Relaxed structures: Ge5Si

In Ge5Si, one Si atom in 6 was replaced by P or As. All runs used one cell of 36 atoms, in which the atoms and the lattice relaxed.

Ge5Si (C2/m), relaxed in r2SCAN (our DFT code):
{"group": "C2/m", "cell": {"a": 13.187, "b": 3.984, "c": 11.25, "beta": 115.17}, "sites": [["Ge", "4i", 0.0803, 0, 0.7298], ["Ge", "4i", 0.0827, 0.5, 0.605], ["Ge", "4i", 0.0833, 0.5, 0.1068], ["Ge", "4i", 0.2484, 0, 0.4354], ["Ge", "4i", 0.2493, 0, 0.9368], ["Si", "4i", 0.084, 0, 0.2291]]}

Ge5Si (C2/m), relaxed in PBEsol (our DFT code):
{"group": "C2/m", "cell": {"a": 13.176, "b": 3.983, "c": 11.242, "beta": 115.14}, "sites": [["Ge", "4i", 0.0802, 0, 0.7298], ["Ge", "4i", 0.0827, 0.5, 0.6051], ["Ge", "4i", 0.0832, 0.5, 0.1068], ["Ge", "4i", 0.2484, 0, 0.4353], ["Ge", "4i", 0.2493, 0, 0.9368], ["Si", "4i", 0.0841, 0, 0.229]]}

Ge5Si (C2/m), relaxed in LDA (CP2K):
{"group": "C2/m", "cell": {"a": 13.002, "b": 3.931, "c": 11.093, "beta": 115.14}, "sites": [["Ge", "4i", 0.0807, 0, 0.7297], ["Ge", "4i", 0.0827, 0.5, 0.6049], ["Ge", "4i", 0.0833, 0.5, 0.1065], ["Ge", "4i", 0.2486, 0, 0.4357], ["Ge", "4i", 0.2493, 0, 0.9369], ["Si", "4i", 0.0839, 0, 0.2291]]}

P substituting for Si in Ge5Si (C2/m), 1 in 6, relaxed in r2SCAN (our DFT code):
36
Lattice="-6.6105 -5.9882 -0.0022 -6.6105 5.9882 -0.0022 4.8043 0 -10.2055" pbc="T T T"
Ge -5.404 -1.98 -9.557
Ge 1.22 0 -9.575
Ge -5.404 1.98 -9.557
Ge -1.221 -3.978 -9.128
Ge -1.202 0 -9.118
Ge -1.221 3.978 -9.128
Si -1.795 -1.992 -7.856
P -8.409 0 -7.868
Si -1.795 1.992 -7.856
Ge -4.159 -1.994 -7.452
Ge -4.159 1.994 -7.452
Ge 2.441 0 -7.447
Ge -4.777 -3.982 -6.171
Ge -4.801 0 -6.189
Ge -4.777 3.982 -6.171
Ge -0.599 -1.983 -5.766
Ge -0.599 1.983 -5.766
Ge -7.225 0 -5.748
Ge -7.804 -2.014 -4.448
Ge -1.202 0 -4.445
Ge -7.804 2.014 -4.448
Ge -3.615 -3.99 -4.024
Ge -3.634 0 -4.032
Ge -3.615 3.99 -4.024
Ge -4.262 -1.996 -2.762
Ge -10.867 0 -2.762
Ge -4.262 1.996 -2.762
Si -6.619 -1.993 -2.339
Si -0.016 0 -2.343
Si -6.619 1.993 -2.339
Ge -7.22 -3.997 -1.1
Ge -7.189 0 -1.092
Ge -7.22 3.997 -1.1
Ge -9.613 0 -0.656
Ge -3.029 -2.006 -0.648
Ge -3.029 2.006 -0.648

P substituting for Si in Ge5Si (C2/m), 1 in 6, relaxed in PBEsol (our DFT code):
36
Lattice="-6.6014 -5.9977 -0.0014 -6.6014 5.9977 -0.0014 4.7988 0 -10.2056" pbc="T T T"
Ge -5.392 -1.981 -9.558
Ge 1.224 0 -9.576
Ge -5.392 1.981 -9.558
Ge -1.219 -3.988 -9.124
Ge -1.198 0 -9.115
Ge -1.219 3.988 -9.124
Si -1.79 -1.995 -7.855
P -8.393 0 -7.87
Si -1.79 1.995 -7.855
Ge -4.153 -1.997 -7.451
Ge -4.153 1.997 -7.451
Ge 2.444 0 -7.446
Ge -4.766 -3.989 -6.172
Ge -4.792 0 -6.192
Ge -4.766 3.989 -6.172
Ge -0.596 -1.984 -5.764
Ge -0.596 1.984 -5.764
Ge -7.215 0 -5.75
Ge -7.793 -2.019 -4.449
Ge -1.202 0 -4.445
Ge -7.793 2.019 -4.449
Ge -3.612 -3.996 -4.022
Ge -3.634 0 -4.031
Ge -3.612 3.996 -4.022
Ge -4.255 -1.999 -2.763
Ge -10.853 0 -2.762
Ge -4.255 1.999 -2.763
Si -6.611 -1.995 -2.336
Si -0.021 0 -2.341
Si -6.611 1.995 -2.336
Ge -7.21 -4.003 -1.1
Ge -7.177 0 -1.091
Ge -7.21 4.003 -1.1
Ge -9.601 0 -0.656
Ge -3.029 -2.01 -0.647
Ge -3.029 2.01 -0.647

P substituting for Si in Ge5Si (C2/m), 1 in 6, relaxed in HSE06 (our DFT code):
36
Lattice="-6.6107 -5.9992 -0.0017 -6.6107 5.9992 -0.0017 4.8051 0 -10.2079" pbc="T T T"
Ge -5.407 -1.984 -9.56
Ge 1.221 0 -9.577
Ge -5.407 1.984 -9.56
Ge -1.225 -3.979 -9.124
Ge -1.2 0 -9.114
Ge -1.225 3.979 -9.124
Si -1.795 -1.989 -7.862
P -8.399 0 -7.875
Si -1.795 1.989 -7.862
Ge -4.16 -1.997 -7.453
Ge -4.16 1.997 -7.453
Ge 2.453 0 -7.448
Ge -4.776 -3.991 -6.175
Ge -4.801 0 -6.192
Ge -4.776 3.991 -6.175
Ge -0.6 -1.988 -5.77
Ge -7.228 0 -5.754
Ge -0.6 1.988 -5.77
Ge -7.807 -2.016 -4.447
Ge -1.199 0 -4.446
Ge -7.807 2.016 -4.447
Ge -3.617 -3.998 -4.023
Ge -3.631 0 -4.033
Ge -3.617 3.998 -4.023
Ge -4.26 -1.999 -2.763
Ge -10.868 0 -2.761
Ge -4.26 1.999 -2.763
Si -6.619 -1.998 -2.337
Si -0.017 0 -2.34
Si -6.619 1.998 -2.337
Ge -7.216 -4.002 -1.1
Ge -7.189 0 -1.091
Ge -7.216 4.002 -1.1
Ge -9.616 0 -0.654
Ge -3.028 -2.01 -0.646
Ge -3.028 2.01 -0.646

P substituting for Si in Ge5Si (C2/m), 1 in 6, relaxed in LDA (CP2K):
36
Lattice="-6.5156 -5.906 -0.0024 -6.5156 5.906 -0.0024 4.735 0 -10.0638" pbc="T T T"
Ge -5.327 -1.952 -9.426
Ge 1.204 0 -9.444
Ge -5.327 1.952 -9.426
Ge -1.203 -3.923 -9.004
Ge -1.182 0 -8.994
Ge -1.203 3.923 -9.004
P -8.288 0 -7.76
Si -1.768 -1.965 -7.747
Si -1.768 1.965 -7.747
Ge -4.105 -1.967 -7.348
Ge 2.399 0 -7.342
Ge -4.105 1.967 -7.348
Ge -4.708 -3.928 -6.085
Ge -4.735 0 -6.103
Ge -4.708 3.928 -6.085
Ge -0.588 -1.956 -5.683
Ge -7.12 0 -5.664
Ge -0.588 1.956 -5.683
Ge -7.692 -1.987 -4.39
Ge -1.186 0 -4.386
Ge -7.692 1.987 -4.39
Ge -3.563 -3.935 -3.97
Ge -3.583 0 -3.978
Ge -3.563 3.935 -3.97
Ge -4.196 -1.969 -2.725
Ge -10.706 0 -2.725
Ge -4.196 1.969 -2.725
Si -6.523 -1.965 -2.306
Si -0.016 0 -2.31
Si -6.523 1.965 -2.306
Ge -7.118 -3.942 -1.082
Ge -7.086 0 -1.074
Ge -7.118 3.942 -1.082
Ge -2.988 -1.979 -0.638
Ge -9.475 0 -0.647
Ge -2.988 1.979 -0.638

As substituting for Si in Ge5Si (C2/m), 1 in 6, relaxed in r2SCAN (our DFT code):
36
Lattice="-6.6293 -5.9996 -0.0011 -6.6293 5.9996 -0.0011 4.8196 0 -10.2261" pbc="T T T"
Ge -5.404 -1.995 -9.584
Ge 1.202 0 -9.601
Ge -5.404 1.995 -9.584
Ge -1.199 -3.928 -9.183
Ge -1.199 3.928 -9.183
Ge -1.219 0 -9.14
Si -1.799 -1.985 -7.872
As -8.432 0 -7.883
Si -1.799 1.985 -7.872
Ge -4.171 -2.001 -7.466
Ge -4.171 2.001 -7.466
Ge 2.367 0 -7.447
Ge -4.81 -3.982 -6.174
Ge -4.796 0 -6.192
Ge -4.81 3.982 -6.174
Ge -0.609 -1.995 -5.772
Ge -0.609 1.995 -5.772
Ge -7.204 0 -5.697
Ge -1.196 0 -4.45
Ge -7.829 -2.019 -4.442
Ge -7.829 2.019 -4.442
Ge -3.629 -4 -4.031
Ge -3.629 0 -4.035
Ge -3.629 4 -4.031
Ge -4.272 -1.999 -2.766
Ge -10.897 0 -2.766
Ge -4.272 1.999 -2.766
Si -6.637 -1.996 -2.342
Si -0.003 0 -2.348
Si -6.637 1.996 -2.342
Ge -7.231 -4.001 -1.113
Ge -7.217 0 -1.096
Ge -7.231 4.001 -1.113
Ge -3.025 -2.004 -0.653
Ge -9.644 0 -0.658
Ge -3.025 2.004 -0.653

As substituting for Si in Ge5Si (C2/m), 1 in 6, relaxed in PBEsol (our DFT code):
36
Lattice="-6.6154 -6.0174 -0.0005 -6.6154 6.0174 -0.0005 4.8104 0 -10.2329" pbc="T T T"
Ge -5.387 -1.999 -9.593
Ge 1.207 0 -9.609
Ge -5.387 1.999 -9.593
Ge -1.197 -3.941 -9.185
Ge -1.197 3.941 -9.185
Ge -1.215 0 -9.144
Si -1.794 -1.989 -7.876
As -8.41 0 -7.89
Si -1.794 1.989 -7.876
Ge -4.164 -2.007 -7.47
Ge 2.366 0 -7.451
Ge -4.164 2.007 -7.47
Ge -4.793 -3.993 -6.18
Ge -4.78 0 -6.2
Ge -4.793 3.993 -6.18
Ge -0.607 -1.998 -5.773
Ge -0.607 1.998 -5.773
Ge -7.19 0 -5.7
Ge -1.195 0 -4.453
Ge -7.813 -2.027 -4.446
Ge -7.813 2.027 -4.446
Ge -3.625 -4.011 -4.03
Ge -3.627 0 -4.035
Ge -3.625 4.011 -4.03
Ge -4.261 -2.005 -2.77
Ge -10.873 0 -2.77
Ge -4.261 2.005 -2.77
Si -6.624 -2.001 -2.34
Si -0.008 0 -2.347
Si -6.624 2.001 -2.34
Ge -7.217 -4.014 -1.115
Ge -7.201 0 -1.096
Ge -7.217 4.014 -1.115
Ge -3.023 -2.01 -0.652
Ge -9.627 0 -0.658
Ge -3.023 2.01 -0.652

As substituting for Si in Ge5Si (C2/m), 1 in 6, relaxed in HSE06 (our DFT code):
36
Lattice="-6.629 -6.0083 0.0008 -6.629 6.0083 0.0008 4.8223 0 -10.2393" pbc="T T T"
Ge -5.404 -1.999 -9.594
Ge 1.208 0 -9.611
Ge -5.404 1.999 -9.594
Ge -1.202 -3.924 -9.19
Ge -1.202 3.924 -9.19
Ge -1.215 0 -9.146
Si -1.8 -1.983 -7.884
As -8.419 0 -7.897
Si -1.8 1.983 -7.884
Ge -4.172 -2.003 -7.473
Ge 2.383 0 -7.457
Ge -4.172 2.003 -7.473
Ge -4.806 -3.99 -6.182
Ge -4.793 0 -6.198
Ge -4.806 3.99 -6.182
Ge -0.61 -2 -5.781
Ge -0.61 2 -5.781
Ge -7.206 0 -5.705
Ge -1.192 0 -4.456
Ge -7.832 -2.019 -4.443
Ge -7.832 2.019 -4.443
Ge -3.629 -4.006 -4.032
Ge -3.624 0 -4.038
Ge -3.629 4.006 -4.032
Ge -4.268 -2.001 -2.768
Ge -10.897 0 -2.765
Ge -4.268 2.001 -2.768
Si -6.635 -2 -2.342
Si -0.005 0 -2.348
Si -6.635 2 -2.342
Ge -7.228 -4.005 -1.113
Ge -7.217 0 -1.094
Ge -7.228 4.005 -1.113
Ge -3.022 -2.007 -0.652
Ge -9.647 0 -0.654
Ge -3.022 2.007 -0.652

As substituting for Si in Ge5Si (C2/m), 1 in 6, relaxed in LDA (CP2K):
36
Lattice="-6.5351 -5.9174 -0.0011 -6.5351 5.9174 -0.0011 4.7511 0 -10.0871" pbc="T T T"
Ge -5.328 -1.967 -9.455
Ge 1.185 0 -9.472
Ge -5.328 1.967 -9.455
Ge -1.18 -3.872 -9.062
Ge -1.18 3.872 -9.062
Ge -1.2 0 -9.019
Si -1.773 -1.958 -7.765
As -8.312 0 -7.776
Si -1.773 1.958 -7.765
Ge -4.118 -1.974 -7.364
Ge -4.118 1.974 -7.364
Ge 2.324 0 -7.345
Ge -4.741 -3.928 -6.089
Ge -4.73 0 -6.107
Ge -4.741 3.928 -6.089
Ge -0.598 -1.968 -5.691
Ge -0.598 1.968 -5.691
Ge -7.1 0 -5.615
Ge -7.719 -1.992 -4.384
Ge -1.179 0 -4.393
Ge -7.719 1.992 -4.384
Ge -3.577 -3.945 -3.977
Ge -3.578 0 -3.981
Ge -3.577 3.945 -3.977
Ge -4.207 -1.972 -2.729
Ge -10.737 0 -2.729
Ge -4.207 1.972 -2.729
Si -6.541 -1.968 -2.31
Si -0.002 0 -2.317
Si -6.541 1.968 -2.31
Ge -7.131 -3.947 -1.096
Ge -7.115 0 -1.079
Ge -7.131 3.947 -1.096
Ge -2.985 -1.976 -0.643
Ge -9.507 0 -0.648
Ge -2.985 1.976 -0.643
